Relaxed structures: TlInSe2

The amount of Zn in TlInSe2 was varied, by putting it in place of one Tl atom in cells of 32 and 16 atoms. In each cell the atoms and the lattice relaxed.

Zn substituting for Tl in TlInSe2 (I4/mcm), 12.5% Zn, relaxed in PBEsol (VASP):
32
Lattice="-7.987 0.0556 -6.7802 -0.0435 -8.0439 6.8978 -8.0705 -0.059 6.8793" pbc="T T T"
Tl -7.776 -0.034 -5.006
Se -10.588 -1.305 -3.166
In -4.053 -0.039 -1.66
In -7.946 -3.928 -1.633
In -12.492 -0.084 -1.593
Se -6.522 -5.44 0.02
Se -9.383 -2.609 0.104
Se -5.361 -1.461 0.112
Se -13.501 -1.554 0.263
Tl -7.916 -0.054 1.518
In -7.846 -3.979 1.736
Tl -3.928 -4.074 1.76
Tl -12.016 -4.04 1.813
In -11.911 -0.121 1.826
Se -5.344 -6.617 3.469
Se -14.591 -2.612 3.534
Se -6.492 -2.591 3.519
Se -9.37 -5.295 3.556
Se -10.595 -1.518 3.59
Zn -9.655 -7.373 4.71
Tl -3.95 -4.19 5.22
Tl -12.067 -4.018 5.238
In -7.886 -3.937 5.279
Se -10.69 -6.717 6.829
Se -2.588 -6.679 6.898
Se -6.597 -5.518 6.91
Se -9.412 -2.659 6.975
In -3.978 -8.042 8.634
In -7.995 -4.128 8.64
Se -5.489 -6.619 10.244
Se -9.457 -5.492 10.348
Tl -8.248 -8.05 12.008

Zn substituting for Tl in TlInSe2 (I4/mcm), 25% Zn, relaxed in PBEsol (VASP):
16
Lattice="0.1683 0.1742 6.9099 -7.9373 0.0797 -0.1982 0.0797 -7.932 -0.2052" pbc="T T T"
Se -6.597 -5.232 -0.254
Se -2.547 -6.314 -0.029
Tl -0.094 -7.787 1.404
In -4.089 -7.834 1.54
Tl -3.938 -3.779 1.54
In -0.102 -3.813 1.564
Se -1.464 -5.288 3.301
Se -6.547 -2.501 3.254
Se -2.547 -1.254 3.382
Se -5.365 -6.422 3.459
Zn -6.391 -0.517 4.592
In -3.383 -7.569 4.978
Tl -3.938 -3.656 5.022
In -0.104 -4.023 5.131
Se -1.307 -2.269 6.701
Se -5.262 -1.116 6.664
